Relaxed structures: PbSiS4

Hydrostatic pressure was applied to PbSiS4. The atoms and the lattice relaxed at each pressure.

PbSiS4 (I-4), at 1.5 GPa, relaxed in PBEsol (VASP):
{"group": "I-4", "cell": {"a": 5.381, "c": 9.691}, "sites": [["Pb", "2a", 0, 0, 0], ["S", "8g", 0.2021, 0.2319, 0.3645], ["Si", "2c", 0, 0.5, 0.25]]}

PbSiS4 (I-4), at 3 GPa, relaxed in PBEsol (VASP):
{"group": "I-4", "cell": {"a": 5.231, "c": 9.753}, "sites": [["Pb", "2a", 0, 0, 0], ["S", "8g", 0.2004, 0.221, 0.3647], ["Si", "2c", 0, 0.5, 0.25]]}

PbSiS4 (I-4), at 6 GPa, relaxed in PBEsol (VASP):
{"group": "I-4", "cell": {"a": 5.079, "c": 9.679}, "sites": [["Pb", "2a", 0, 0, 0], ["S", "8g", 0.1993, 0.2082, 0.3647], ["Si", "2c", 0, 0.5, 0.25]]}
